Relaxed structures from a DFT study of Al on Nb's site in LiNbO3 (R3c)

They can include metastable forms and reference structures, such as a clean host or a free molecule. Learned potentials proposed many of the starting structures, and made any amorphous part.

A periodic cell (AlLi38Nb37O114, charge +4), relaxed in r2SCAN:
190
Lattice="7.7065 10.3818 4.6279 12.8441 -1.4831 -4.6279 -5.1376 11.8649 -4.6279" pbc="T T T"
O 8.317 9.013 -7.67
O 6.155 10.538 -7.643
Li 10.222 8.822 -7.053
Li 5.075 8.879 -6.917
Li 7.686 13.454 -6.886
Al 7.416 10.064 -6.47
Nb 10.282 5.972 -6.25
Nb 2.558 10.346 -6.223
Nb 10.313 14.868 -6.234
O 8.803 11.033 -5.86
O 7.496 11.789 -5.572
O 12.155 3.048 -5.408
O 9.298 4.594 -5.354
O 6.825 5.751 -5.363
O 11.931 5.8 -5.358
O 4.418 7.424 -5.364
O 9.579 7.58 -5.418
O 6.634 8.962 -5.378
O -0.888 10.213 -5.352
O 4.223 10.204 -5.353
O 1.909 11.928 -5.373
O 12.164 11.928 -5.375
O 6.813 14.556 -5.384
O 11.998 14.649 -5.399
O 9.62 16.418 -5.365
O 1.557 9.003 -5.348
O 11.756 9.057 -5.347
O 4.131 13.466 -5.348
O 9.33 13.582 -5.292
O 11.879 17.936 -5.338
O 12.358 0.181 -5.081
Li 0.138 11.771 -4.656
Li 10.245 11.914 -4.703
Li 10.315 2.96 -4.622
Li 2.579 7.429 -4.607
Li 12.894 7.416 -4.633
Li 7.688 7.474 -4.644
Li 7.71 16.281 -4.63
Li 12.845 16.29 -4.624
Li 4.995 11.832 -4.521
O 13.425 0.729 -4.24
Nb -2.27 13.261 -4.1
Nb 7.787 4.469 -3.963
Nb 5.221 8.888 -3.97
Nb 10.225 0.001 -3.874
Nb 12.858 4.468 -3.927
Nb 10.33 8.763 -3.862
Nb 0.007 8.887 -3.924
Nb 2.545 13.34 -3.913
Nb 7.751 13.342 -3.928
Nb 12.857 13.336 -3.914
Nb 10.284 17.777 -3.897
Nb 15.403 17.786 -3.923
O 10.964 1.541 -3.05
O 5.792 1.562 -3.077
O 6.029 4.297 -3.071
O 11.181 4.251 -3.056
O 1.001 7.541 -3.051
O -1.697 8.695 -3.072
O 3.477 8.669 -3.074
O 8.593 8.725 -3.088
O 13.709 8.697 -3.059
O 5.803 10.438 -3.05
O 10.909 10.424 -3.133
O 16.058 10.444 -3.074
O 0.845 13.148 -3.064
O 6.031 13.091 -3.146
O 11.181 13.166 -3.055
O 16.313 13.169 -3.063
O 3.245 14.883 -3.056
O 13.536 14.886 -3.055
O 0.995 16.421 -3.057
O 10.959 19.355 -3.05
O 8.592 -0.158 -3.028
O 3.482 3.06 -2.962
O 8.691 3.079 -3.045
O 13.855 3.143 -3.028
O 3.27 5.952 -3.039
O 8.427 5.979 -3.046
O 13.527 6.013 -3.043
O 6.16 7.518 -3.036
O 11.244 7.456 -2.976
O 0.658 10.435 -3.037
O -1.649 11.917 -2.992
O 3.538 11.984 -3.041
O 8.709 11.968 -3.046
O 13.851 11.994 -3.015
O -2.003 14.804 -3.039
O 8.381 14.864 -3.017
O 6.139 16.42 -3.035
O 11.276 16.409 -3.041
O 16.394 16.442 -3.035
O 3.468 17.619 -3.048
O 8.611 17.605 -3.024
O 13.723 17.616 -3.048
Li 2.59 10.345 -2.358
Li 7.706 10.38 -2.369
Li 5.146 14.778 -2.43
Li 10.268 14.802 -2.36
Li 7.677 1.467 -2.285
Li 15.424 5.923 -2.313
Li 5.166 5.997 -2.326
Li 0.028 6.055 -2.277
Li 12.836 10.374 -2.339
Li -0.034 14.812 -2.288
Li 15.397 14.812 -2.31
Li 7.715 19.265 -2.321
Li 10.288 5.863 -2.239
Nb 5.236 3.089 -1.726
Nb 2.491 16.313 -1.661
Nb 10.264 2.942 -1.617
Nb 2.606 7.447 -1.645
Nb 7.726 7.421 -1.613
Nb 12.903 7.389 -1.56
Nb 18 7.388 -1.624
Nb 5.133 11.848 -1.612
Nb 10.293 11.832 -1.646
Nb 15.455 11.84 -1.608
Nb 0.009 11.86 -1.589
Nb 7.71 16.316 -1.59
Nb 12.879 16.338 -1.63
Nb 5.167 20.742 -1.633
O 1.562 6.09 -0.757
O 11.976 11.643 -0.779
O 17.192 11.645 -0.772
O 6.818 11.679 -0.756
O 4.468 13.425 -0.776
O 4.243 16.184 -0.752
O 1.7 20.538 -0.764
O 1.898 0.087 -0.711
O 4.242 1.571 -0.714
O 6.813 2.789 -0.747
O 4.442 4.474 -0.721
O 9.626 4.499 -0.729
O 6.729 6.04 -0.746
O 11.886 6.04 -0.7
O 4.27 7.223 -0.737
O 9.396 7.224 -0.727
O 14.569 7.256 -0.708
O 12.178 8.948 -0.739
O 1.9 8.97 -0.743
O 7.045 8.96 -0.731
O 17.469 9.021 -0.747
O 4.143 10.507 -0.723
O 9.304 10.501 -0.721
O 14.476 10.5 -0.707
O 1.655 11.68 -0.715
O 9.632 13.383 -0.741
O 14.792 13.396 -0.741
O 1.603 14.935 -0.734
O 6.728 14.938 -0.704
O 11.9 14.9 -0.718
O 9.388 16.112 -0.719
O 1.896 17.847 -0.723
O 7.015 17.853 -0.73
O 4.151 19.439 -0.702
O 1.51 2.818 -0.58
Li 7.748 13.316 -0.311
Li 12.94 13.264 -0.124
Li 2.637 22.042 -0.1
Li 7.742 4.452 -0.012
Li 5.153 8.915 -0.03
Li 10.289 8.887 -0.012
Li 15.447 8.882 0.018
Li 2.576 13.313 0.008
Li 5.144 17.86 -0.02
Li 2.563 4.559 0.073
Nb 10.429 14.829 0.612
Nb 5.032 14.967 0.573
Nb 10.284 5.915 0.714
Nb 5.159 5.956 0.671
Nb 2.547 10.352 0.705
Nb 7.708 10.383 0.685
Nb 12.854 10.363 0.689
O 3.487 5.746 1.552
O 5.839 7.479 1.575
O 10.956 7.472 1.607
O 3.569 9.03 1.608
O 13.841 9.022 1.589
O 8.705 9.052 1.601
O 6.047 10.217 1.575
O 11.177 10.194 1.578
O 8.362 11.969 1.577
O 6.005 13.41 1.566
O 8.6 14.722 1.559
O 5.812 16.365 1.602
Li 10.231 11.795 2.106
Li 4.995 11.777 2.18
Li 7.726 7.429 2.306
Nb 7.546 13.586 2.611

A periodic cell (AlLi38Nb37O114, charge -1, atomic moments summing to 0.8 μB), relaxed in r2SCAN:
190
Lattice="7.7065 10.3818 4.6279 12.8441 -1.4831 -4.6279 -5.1376 11.8649 -4.6279" pbc="T T T"
Li 7.694 10.368 -9.177
O 8.334 8.954 -7.603
O 6.196 10.526 -7.593
O 8.599 11.61 -7.551
Li 7.751 13.368 -7.008
Li 5.205 8.918 -6.902
Li 10.228 8.936 -6.91
Al 7.732 10.278 -6.37
Nb 10.272 5.918 -6.24
Nb 2.563 10.382 -6.235
Nb 10.275 14.833 -6.244
O 12.162 3.015 -5.372
O 9.289 4.545 -5.371
O 6.811 5.743 -5.375
O 11.958 5.75 -5.377
O 4.468 7.469 -5.378
O 1.556 9.016 -5.375
O 11.856 9.027 -5.376
O 6.698 9.083 -5.366
O 9.305 10.111 -5.369
O -0.9 10.21 -5.364
O 1.869 11.927 -5.37
O 12.146 11.921 -5.373
O 4.143 13.461 -5.38
O 9.264 13.463 -5.381
O 6.817 14.557 -5.397
O 11.949 14.654 -5.372
O 9.572 16.358 -5.362
O 11.845 17.915 -5.373
O 9.588 7.421 -5.335
O 4.208 10.217 -5.335
O 7.04 11.746 -5.325
Li 7.694 7.457 -4.676
Li 10.2 11.81 -4.727
Li 10.284 2.942 -4.626
Li 2.605 7.449 -4.612
Li 12.811 7.434 -4.618
Li -0.018 11.879 -4.616
Li 5.121 11.853 -4.636
Li 7.691 16.31 -4.639
Li 12.841 16.315 -4.62
Nb 12.88 4.47 -3.958
Nb 5.278 8.915 -4.008
Nb 10.184 8.999 -4.012
Nb 10.311 -0.058 -3.879
Nb 7.699 4.455 -3.937
Nb -0.007 8.902 -3.919
Nb -2.633 13.324 -3.868
Nb 2.568 13.349 -3.932
Nb 12.828 13.332 -3.927
Nb 7.724 13.37 -3.922
Nb 10.246 17.827 -3.946
Nb 15.421 17.816 -3.898
O 10.986 1.52 -3.053
O 8.71 3.076 -3.063
O 13.859 3.09 -3.078
O 6.034 4.265 -3.057
O 11.202 4.259 -3.053
O 13.538 6 -3.062
O 0.99 7.542 -3.06
O 6.159 7.515 -3.054
O 11.294 7.581 -3.073
O 3.506 8.678 -3.07
O 0.694 10.443 -3.054
O 16.107 10.444 -3.05
O 10.952 10.473 -3.065
O -1.572 11.976 -3.052
O 3.565 11.99 -3.053
O 8.675 11.97 -3.066
O 13.827 11.984 -3.051
O 0.892 13.176 -3.055
O 6.038 13.176 -3.065
O 16.306 13.167 -3.053
O 3.254 14.887 -3.058
O 13.52 14.881 -3.064
O 6.14 16.423 -3.062
O 16.408 16.422 -3.055
O 11.254 16.453 -3.061
O 3.464 17.612 -3.051
O 13.73 17.609 -3.061
O 10.955 19.344 -3.052
O 8.606 -0.188 -3.041
O 5.816 1.54 -3.048
O 3.558 3.078 -3.047
O 3.259 5.963 -3.046
O 8.403 5.965 -3.035
O -1.684 8.728 -3.046
O 8.599 8.707 -3.012
O 13.757 8.747 -3.037
O 5.835 10.458 -3.037
O 11.154 13.192 -3.046
O -1.901 14.873 -3.039
O 8.406 14.893 -3.047
O 0.991 16.427 -3.047
O 8.585 17.624 -3.044
Li 10.302 5.963 -2.358
Li 2.608 10.355 -2.353
Li 7.702 1.477 -2.321
Li 0.024 5.935 -2.31
Li 5.148 5.928 -2.316
Li 15.397 5.951 -2.304
Li 7.709 10.377 -2.306
Li 12.833 10.388 -2.316
Li -0.009 14.824 -2.313
Li 5.136 14.83 -2.315
Li 10.282 14.847 -2.306
Li 15.404 14.821 -2.319
Li 7.701 19.286 -2.305
Nb 12.768 7.434 -1.66
Nb 2.621 7.468 -1.656
Nb 5.124 2.947 -1.599
Nb -0.009 2.954 -1.608
Nb 10.262 2.96 -1.647
Nb 7.707 7.406 -1.61
Nb 17.989 7.403 -1.611
Nb 0.01 11.862 -1.614
Nb 5.146 11.863 -1.617
Nb 10.279 11.863 -1.626
Nb 15.432 11.854 -1.601
Nb 2.562 16.314 -1.604
Nb 7.704 16.329 -1.602
Nb 12.83 16.31 -1.633
Nb 5.131 20.77 -1.604
O 1.585 6.084 -0.763
O 14.486 7.22 -0.75
O 9.581 13.408 -0.75
O 1.867 0.049 -0.704
O 4.134 1.606 -0.725
O 1.654 2.764 -0.701
O 6.816 2.79 -0.741
O 4.452 4.504 -0.73
O 9.61 4.48 -0.728
O 6.719 6.037 -0.727
O 11.836 6.047 -0.747
O 4.261 7.236 -0.725
O 9.384 7.224 -0.727
O 7.024 8.947 -0.724
O 17.317 8.942 -0.709
O 1.897 8.976 -0.743
O 12.143 8.972 -0.729
O 4.161 10.508 -0.735
O 9.28 10.506 -0.737
O 14.412 10.503 -0.732
O 19.56 10.485 -0.721
O 1.686 11.701 -0.734
O 6.819 11.692 -0.726
O 11.941 11.699 -0.733
O 17.089 11.672 -0.724
O 4.459 13.413 -0.748
O 14.729 13.398 -0.741
O 1.575 14.944 -0.737
O 6.722 14.949 -0.739
O 11.842 14.945 -0.748
O 4.248 16.134 -0.738
O 9.378 16.15 -0.727
O 1.886 17.849 -0.736
O 7.001 17.857 -0.731
O 4.139 19.408 -0.72
O 1.679 20.582 -0.722
Li 7.71 4.44 0.01
Li 2.564 4.455 -0.013
Li 5.142 8.899 0.005
Li 10.264 8.899 0.001
Li 15.396 8.892 -0.012
Li 7.711 13.348 0.007
Li 2.573 13.354 0.009
Li 12.849 13.35 0.006
Li 5.122 17.792 0.014
Nb 5.139 5.926 0.702
Nb 10.278 5.931 0.702
Nb 2.57 10.385 0.7
Nb 7.708 10.381 0.705
Nb 12.836 10.378 0.703
Nb 5.138 14.824 0.698
Nb 10.274 14.821 0.699
O 3.465 5.758 1.586
O 5.83 7.466 1.587
O 10.957 7.467 1.589
O 3.571 9.027 1.58
O 8.699 9.013 1.581
O 13.822 9.018 1.573
O 6.034 10.205 1.586
O 11.159 10.209 1.592
O 8.4 11.914 1.587
O 6.127 13.455 1.58
O 8.6 14.636 1.582
O 5.834 16.361 1.566
Li 7.712 7.404 2.333
Li 5.135 11.861 2.342
Li 10.278 11.867 2.35

A periodic cell (AlLi38Nb37O114, charge +1, atomic moments summing to 0.9 μB), relaxed in r2SCAN:
190
Lattice="7.7065 10.3818 4.6279 12.8441 -1.4831 -4.6279 -5.1376 11.8649 -4.6279" pbc="T T T"
O 6.054 10.46 -7.697
O 8.491 11.553 -7.662
O 8.373 8.909 -7.638
Li 10.289 8.824 -7.061
Li 7.744 13.359 -7.067
Li 5.084 8.858 -6.938
Al 7.483 10.131 -6.682
Nb 10.263 5.947 -6.247
Nb 2.534 10.393 -6.241
Nb 10.274 14.839 -6.243
O 6.626 9.041 -5.475
O 12.149 3.035 -5.37
O 9.284 4.596 -5.362
O 6.817 5.755 -5.357
O 4.427 7.454 -5.391
O 9.573 7.568 -5.402
O 1.54 9.023 -5.366
O 11.701 9.092 -5.374
O -0.916 10.215 -5.357
O 4.19 10.242 -5.355
O 1.836 11.924 -5.356
O 12.119 11.937 -5.358
O 4.115 13.444 -5.366
O 6.815 14.484 -5.386
O 11.946 14.65 -5.372
O 9.57 16.373 -5.364
O 11.839 17.906 -5.364
O 11.92 5.798 -5.343
O 8.655 10.756 -5.279
O 9.267 13.482 -5.334
O 7.523 11.508 -5.246
Li 12.89 7.417 -4.656
Li 7.685 7.492 -4.715
Li 10.271 2.983 -4.638
Li 2.592 7.448 -4.611
Li -0.06 11.876 -4.621
Li 7.686 16.311 -4.642
Li 12.836 16.308 -4.628
Li 4.935 11.853 -4.49
Li 10.303 11.967 -4.508
Nb 5.255 8.909 -4.041
Nb 10.229 -0.018 -3.949
Nb 7.693 4.454 -3.918
Nb 12.869 4.464 -3.948
Nb 10.323 8.764 -3.862
Nb 0.003 8.907 -3.921
Nb -2.685 13.312 -3.889
Nb 12.851 13.348 -3.921
Nb 2.519 13.357 -3.933
Nb 7.768 13.44 -3.864
Nb 10.281 17.776 -3.903
Nb 15.387 17.768 -3.943
O 8.555 -0.173 -3.069
O 5.795 1.535 -3.05
O 8.715 3.071 -3.061
O 13.841 3.092 -3.064
O 0.986 7.543 -3.06
O 6.169 7.533 -3.087
O -1.691 8.708 -3.064
O 3.503 8.679 -3.091
O 8.588 8.737 -3.096
O 13.693 8.698 -3.075
O 10.885 10.428 -3.115
O 16.081 10.435 -3.066
O 5.815 10.463 -3.084
O 3.532 12 -3.054
O 13.827 11.977 -3.052
O 6.039 13.127 -3.129
O 16.303 13.164 -3.063
O 3.236 14.883 -3.059
O 13.535 14.884 -3.05
O 0.987 16.428 -3.057
O 6.151 16.413 -3.067
O 16.391 16.426 -3.053
O 3.463 17.602 -3.06
O 13.714 17.597 -3.074
O 10.972 1.478 -3.039
O 3.55 3.073 -3.037
O 11.199 4.231 -3.037
O 6.034 4.264 -3.044
O 3.265 5.965 -3.034
O 8.418 5.969 -3.038
O 13.529 5.998 -3.037
O 11.245 7.446 -2.996
O 0.648 10.446 -3.022
O -1.646 11.967 -3.034
O 8.698 12.034 -2.985
O 0.842 13.174 -3.039
O 11.17 13.162 -3.048
O -1.964 14.848 -3.021
O 8.447 14.926 -3.004
O 11.264 16.405 -3.049
O 8.597 17.624 -3.031
O 10.941 19.325 -3.034
Li 2.584 10.356 -2.356
Li 7.673 1.49 -2.321
Li 10.275 5.846 -2.259
Li 0.013 5.947 -2.305
Li 5.151 5.937 -2.325
Li 15.419 5.918 -2.313
Li 7.709 10.387 -2.327
Li 12.819 10.371 -2.332
Li -0.044 14.844 -2.321
Li 5.136 14.818 -2.332
Li 10.315 14.825 -2.259
Li 15.414 14.82 -2.303
Li 7.695 19.291 -2.313
Nb 2.626 7.464 -1.665
Nb 5.091 2.939 -1.596
Nb 10.257 2.92 -1.64
Nb -0.036 2.968 -1.623
Nb 7.702 7.406 -1.631
Nb 12.892 7.398 -1.573
Nb 17.966 7.4 -1.619
Nb -0.03 11.9 -1.618
Nb 5.139 11.856 -1.618
Nb 10.264 11.852 -1.597
Nb 15.399 11.852 -1.616
Nb 2.561 16.298 -1.62
Nb 12.843 16.299 -1.604
Nb 7.698 16.357 -1.575
Nb 5.126 20.754 -1.619
O 1.856 0.051 -0.751
O 1.564 6.107 -0.754
O 12.146 8.943 -0.756
O 17.272 8.947 -0.755
O 1.899 8.988 -0.769
O 7.027 8.954 -0.758
O 19.519 10.496 -0.761
O 11.964 11.666 -0.765
O 4.471 13.421 -0.772
O 1.873 17.846 -0.753
O 4.102 1.607 -0.707
O 1.619 2.766 -0.702
O 6.796 2.779 -0.741
O 4.441 4.503 -0.731
O 9.633 4.465 -0.734
O 11.873 6.042 -0.721
O 6.716 6.053 -0.742
O 4.26 7.238 -0.732
O 9.385 7.211 -0.746
O 14.55 7.25 -0.714
O 4.132 10.518 -0.737
O 9.287 10.481 -0.732
O 14.417 10.491 -0.74
O 1.612 11.689 -0.715
O 6.812 11.684 -0.747
O 17.08 11.687 -0.738
O 9.598 13.396 -0.718
O 14.738 13.402 -0.739
O 1.57 14.938 -0.74
O 11.844 14.935 -0.737
O 6.718 14.961 -0.739
O 4.238 16.144 -0.738
O 9.372 16.152 -0.702
O 6.981 17.878 -0.73
O 4.127 19.399 -0.736
O 1.66 20.581 -0.741
Li 7.708 4.441 -0.014
Li 2.541 4.456 -0.019
Li 5.14 8.901 -0.011
Li 10.267 8.877 0.006
Li 15.406 8.899 0.02
Li 2.576 13.338 -0.003
Li 7.701 13.346 0.006
Li 12.845 13.338 0.005
Li 5.118 17.809 0.014
Nb 5.131 5.924 0.695
Nb 10.278 5.921 0.704
Nb 2.548 10.369 0.698
Nb 7.697 10.369 0.697
Nb 12.825 10.378 0.692
Nb 5.128 14.843 0.693
Nb 10.269 14.828 0.715
O 3.458 5.739 1.585
O 5.808 7.465 1.579
O 10.952 7.464 1.581
O 3.537 9.011 1.572
O 8.683 9.005 1.572
O 13.815 9.009 1.562
O 6.015 10.187 1.564
O 11.15 10.194 1.567
O 8.373 11.91 1.579
O 6.117 13.468 1.56
O 8.593 14.644 1.587
O 5.807 16.38 1.599
Li 7.698 7.401 2.301
Li 10.252 11.848 2.335
Li 5.126 11.854 2.294
Li 7.68 10.398 4.481

A periodic cell (AlLi38Nb37O114, charge +3, atomic moments summing to 0.9 μB), relaxed in r2SCAN:
190
Lattice="7.7065 10.3818 4.6279 12.8441 -1.4831 -4.6279 -5.1376 11.8649 -4.6279" pbc="T T T"
O 8.42 8.897 -7.738
O 6.134 10.492 -7.608
O 8.562 11.553 -7.163
Li 10.317 8.835 -7.119
Li 7.727 13.557 -6.951
Li 5.031 8.855 -6.889
Al 7.453 9.847 -6.646
Nb 10.301 5.975 -6.262
Nb 10.297 14.88 -6.25
Nb 2.565 10.389 -6.232
O 9.475 11.27 -6.163
O 12.176 3.029 -5.352
O 9.313 4.583 -5.356
O 4.435 7.458 -5.356
O 9.582 7.538 -5.395
O 1.562 9.034 -5.35
O 6.636 8.986 -5.389
O 11.74 9.089 -5.386
O 8.92 10.268 -5.424
O 1.898 11.944 -5.356
O 6.823 14.517 -5.356
O 11.945 14.646 -5.36
O 11.844 17.91 -5.352
O 6.839 5.764 -5.348
O 11.941 5.799 -5.336
O -0.892 10.229 -5.348
O 4.218 10.228 -5.339
O 12.159 11.947 -5.345
O 4.142 13.459 -5.35
O 9.204 13.53 -5.345
O 9.584 16.385 -5.341
Li 10.324 2.964 -4.627
Li 2.606 7.444 -4.589
Li 12.895 7.447 -4.636
Li 7.684 7.467 -4.628
Li 0.095 11.797 -4.631
Li 12.821 16.305 -4.621
Li 7.697 16.385 -4.632
Li 4.926 11.858 -4.469
Li 10.38 12.111 -4.441
Nb -2.274 13.382 -4.179
Nb 7.812 4.481 -3.975
Nb 5.215 8.911 -3.965
Nb 15.386 17.7 -3.978
Nb 10.28 -0.01 -3.906
Nb 12.869 4.495 -3.931
Nb 10.322 8.814 -3.884
Nb 0.037 8.912 -3.913
Nb 2.541 13.368 -3.921
Nb 12.895 13.362 -3.902
Nb 10.288 17.792 -3.892
Nb 7.789 13.531 -3.823
O 5.835 1.567 -3.08
O 13.874 3.125 -3.066
O 6.065 4.332 -3.064
O -1.67 8.704 -3.055
O 3.495 8.699 -3.067
O 8.598 8.732 -3.08
O 13.724 8.722 -3.058
O 5.824 10.482 -3.079
O 10.908 10.461 -3.124
O -1.591 11.967 -3.079
O 8.697 12.005 -3.135
O 6.064 13.147 -3.12
O 3.263 14.902 -3.052
O 16.414 16.404 -3.054
O 8.607 -0.178 -3.037
O 11.011 1.499 -3.008
O 3.575 3.086 -3.032
O 8.731 3.082 -3.044
O 11.21 4.244 -3.02
O 3.277 5.978 -3.026
O 8.436 5.985 -3.034
O 13.545 6.02 -3.027
O 0.999 7.546 -3.043
O 6.162 7.546 -3.043
O 11.263 7.505 -3.005
O 16.104 10.446 -3.045
O 0.683 10.46 -3.033
O 3.549 12.021 -3.039
O 13.854 11.995 -3.022
O 0.864 13.194 -3.044
O 11.194 13.192 -3.042
O 16.334 13.162 -3.042
O -1.934 14.836 -3.013
O 13.555 14.908 -3.042
O 8.503 14.967 -2.952
O 1.007 16.429 -3.049
O 6.184 16.434 -3.048
O 11.293 16.439 -3.033
O 3.487 17.615 -3.041
O 8.615 17.642 -3.01
O 13.746 17.634 -3.037
O 10.952 19.346 -3.024
Li 7.719 10.405 -2.365
Li 7.711 1.462 -2.317
Li 0.039 5.934 -2.297
Li 15.432 5.942 -2.308
Li 5.151 6.024 -2.336
Li 2.598 10.374 -2.324
Li 12.839 10.39 -2.325
Li 5.163 14.829 -2.316
Li 15.428 14.809 -2.321
Li -0.002 14.862 -2.27
Li 7.716 19.313 -2.309
Li 10.312 5.895 -2.242
Li 10.369 14.851 -2.232
Nb 5.259 3.119 -1.744
Nb 10.254 2.949 -1.613
Nb -0.02 2.966 -1.601
Nb 7.723 7.431 -1.607
Nb 12.9 7.434 -1.571
Nb 17.967 7.403 -1.61
Nb 2.613 7.456 -1.627
Nb -0.004 11.902 -1.605
Nb 5.161 11.874 -1.606
Nb 10.273 11.865 -1.616
Nb 15.443 11.854 -1.592
Nb 2.602 16.286 -1.623
Nb 12.861 16.32 -1.584
Nb 5.148 20.763 -1.603
Nb 7.715 16.384 -1.542
O 4.274 1.581 -0.764
O 6.84 2.811 -0.751
O 9.281 10.508 -0.753
O 11.947 11.677 -0.762
O 4.497 13.435 -0.754
O 1.672 20.542 -0.763
O 1.875 0.072 -0.684
O 1.655 2.755 -0.655
O 4.452 4.487 -0.725
O 9.646 4.489 -0.709
O 1.569 6.1 -0.747
O 6.729 6.058 -0.734
O 11.874 6.076 -0.718
O 4.263 7.232 -0.726
O 9.395 7.228 -0.72
O 14.553 7.261 -0.701
O 1.908 8.989 -0.746
O 7.03 8.963 -0.737
O 12.166 8.974 -0.74
O 17.324 8.95 -0.71
O 4.156 10.531 -0.73
O 14.438 10.506 -0.724
O 19.589 10.479 -0.696
O 1.649 11.699 -0.716
O 6.833 11.706 -0.741
O 17.122 11.675 -0.703
O 9.6 13.408 -0.739
O 14.765 13.41 -0.729
O 1.592 14.948 -0.727
O 11.868 14.946 -0.728
O 6.745 14.976 -0.719
O 4.26 16.144 -0.722
O 9.39 16.177 -0.676
O 1.873 17.833 -0.748
O 6.996 17.904 -0.711
O 4.158 19.397 -0.746
Li 12.867 13.336 -0.1
Li 2.535 4.502 -0.008
Li 7.744 4.476 0.018
Li 5.144 8.902 0.002
Li 10.282 8.91 0.006
Li 15.435 8.909 0.031
Li 2.604 13.349 0.012
Li 7.725 13.356 0.022
Li 5.145 17.808 0.013
Nb 5.167 5.93 0.702
Nb 10.306 5.945 0.726
Nb 2.571 10.39 0.708
Nb 7.7 10.386 0.699
Nb 12.849 10.391 0.705
Nb 5.158 14.841 0.714
Nb 10.285 14.844 0.717
O 3.475 5.74 1.594
O 5.824 7.471 1.575
O 10.976 7.49 1.597
O 3.562 9.026 1.581
O 8.709 9.043 1.589
O 13.835 9.038 1.592
O 6.036 10.205 1.586
O 11.173 10.219 1.586
O 8.388 11.927 1.584
O 6.144 13.468 1.601
O 8.626 14.636 1.613
O 5.84 16.376 1.607
Li 10.265 11.869 2.116
Li 7.711 7.431 2.278
Li 5.144 11.85 2.328
Li 7.697 10.296 4.358

A periodic cell (AlLi16Nb15O48, charge +4), relaxed in r2SCAN:
80
Lattice="-5.1376 -8.8986 0 -10.2753 0 0 -5.1376 -2.9662 -9.2559" pbc="T T T"
Li -7.848 -7.474 -9.188
Li -12.767 -7.241 -9.192
Li -10.097 -3.068 -9.148
Nb -17.578 -10.354 -8.761
Nb -12.97 -10.08 -8.714
Nb -15.516 -6.264 -8.744
Nb -10.241 -5.913 -8.466
O -5.529 -3.155 -8.244
O -14.436 -10.575 -7.629
O -17.272 -8.838 -7.637
O -12.107 -8.82 -7.62
O -14.391 -7.293 -7.613
O -9.242 -7.275 -7.593
O -11.922 -6.087 -7.589
O -6.727 -6.027 -7.595
O -9.542 -4.378 -7.596
O -11.829 -2.806 -7.588
O -6.634 -2.818 -7.581
O -14.938 -3.749 -7.371
Li -15.383 -8.917 -6.845
Li -10.329 -8.768 -6.805
Li -7.71 -4.533 -6.776
Li -12.707 -4.371 -6.824
Nb -12.848 -7.369 -6.188
Nb -7.666 -7.429 -6.198
Nb -10.207 -2.968 -6.175
Al -5.065 -3.051 -5.62
O -10.841 -10.365 -5.354
O -16.031 -10.318 -5.307
O -13.788 -8.769 -5.299
O -8.649 -8.787 -5.323
O -16.264 -7.596 -5.307
O -11.152 -7.625 -5.305
O -8.324 -5.874 -5.293
O -13.519 -5.844 -5.301
O -11.227 -4.32 -5.292
O -8.535 -3.142 -5.299
O -6.07 -4.362 -5.157
O -13.667 -3.138 -5.224
Li -10.228 -5.945 -4.932
Li -17.903 -10.364 -4.673
Li -12.793 -10.381 -4.689
Li -15.382 -5.973 -4.569
Nb -10.291 -9.017 -3.985
Nb -15.376 -8.887 -3.939
Nb -12.853 -4.376 -3.897
Nb -7.545 -4.445 -3.908
O -11.894 -9.088 -2.99
O -6.732 -9.135 -2.957
O -9.493 -7.397 -3.028
O -11.855 -5.864 -2.995
O -9.385 -4.57 -3.017
O -4.121 -1.386 -2.978
O -14.767 -7.369 -2.933
O -6.719 -5.815 -2.9
O -4.189 -4.648 -2.925
O -12.094 -2.924 -2.935
O -7.024 -2.907 -2.911
O -9.248 -1.261 -2.888
Li -12.886 -7.462 -2.546
Li -10.201 -2.875 -2.544
Li -7.591 -7.493 -2.436
Li -5.13 -2.977 -2.154
Nb -10.191 -5.947 -1.995
Nb -2.624 -1.494 -1.59
Nb -5.117 -5.893 -1.524
Nb -7.644 -1.47 -1.531
Li -15.354 -8.881 -1.098
O -11.026 -7.355 -0.689
O -6.139 -7.285 -0.65
O -8.613 -5.938 -0.698
O -11.053 -4.541 -0.672
O -3.548 -2.854 -0.663
O -13.461 -8.806 -0.617
O -8.29 -8.836 -0.646
O -5.792 -4.362 -0.647
O -11.148 -1.679 -0.639
O -5.98 -1.648 -0.645
O -13.78 -6.194 -0.531
O -8.713 -2.735 -0.543
